Relaxed structures: Mo2Re2SSe7

In Mo2Re2SSe7, every Mo atom was replaced by Ti or W. Each began in the structure of Mo2Re2SSe7, and the atoms and the lattice relaxed within its symmetry.

Ti2Re2SSe7 (P3m1), unstable to distortion according to a learned potential, relaxed in rev-vdW-DF2 (Quantum ESPRESSO):
{"group": "P3m1", "cell": {"a": 3.413, "c": 24.767}, "sites": [["Re", "1b", "1/3", "2/3", 0.622], ["Re", "1c", "2/3", "1/3", 0.8739], ["S", "1b", "1/3", "2/3", 0.4415], ["Se", "1b", "1/3", "2/3", 0.3163], ["Se", "1b", "1/3", "2/3", 0.811], ["Se", "1b", "1/3", "2/3", 0.9376], ["Se", "1c", "2/3", "1/3", 0.0582], ["Se", "1c", "2/3", "1/3", 0.189], ["Se", "1c", "2/3", "1/3", 0.5583], ["Se", "1c", "2/3", "1/3", 0.6849], ["Ti", "1b", "1/3", "2/3", 0.1244], ["Ti", "1c", "2/3", "1/3", 0.383]]}

W2Re2SSe7 (P3m1), unstable to distortion according to a learned potential, relaxed in r2SCAN+D3(BJ) (VASP):
{"group": "P3m1", "cell": {"a": 3.287, "c": 25.63}, "sites": [["Re", "1b", "1/3", "2/3", 0.6242], ["Re", "1c", "2/3", "1/3", 0.8721], ["S", "1b", "1/3", "2/3", 0.4398], ["Se", "1b", "1/3", "2/3", 0.3153], ["Se", "1b", "1/3", "2/3", 0.8071], ["Se", "1b", "1/3", "2/3", 0.9355], ["Se", "1c", "2/3", "1/3", 0.0598], ["Se", "1c", "2/3", "1/3", 0.1902], ["Se", "1c", "2/3", "1/3", 0.5609], ["Se", "1c", "2/3", "1/3", 0.6891], ["W", "1b", "1/3", "2/3", 0.125], ["W", "1c", "2/3", "1/3", 0.3809]]}

W2Re2SSe7 (P3m1), unstable to distortion according to a learned potential, relaxed in rev-vdW-DF2 (Quantum ESPRESSO):
{"group": "P3m1", "cell": {"a": 3.266, "c": 25.811}, "sites": [["Re", "1b", "1/3", "2/3", 0.6234], ["Re", "1c", "2/3", "1/3", 0.8727], ["S", "1b", "1/3", "2/3", 0.4402], ["Se", "1b", "1/3", "2/3", 0.3148], ["Se", "1b", "1/3", "2/3", 0.8066], ["Se", "1b", "1/3", "2/3", 0.9371], ["Se", "1c", "2/3", "1/3", 0.0597], ["Se", "1c", "2/3", "1/3", 0.1908], ["Se", "1c", "2/3", "1/3", 0.5592], ["Se", "1c", "2/3", "1/3", 0.6896], ["W", "1b", "1/3", "2/3", 0.1253], ["W", "1c", "2/3", "1/3", 0.3807]]}
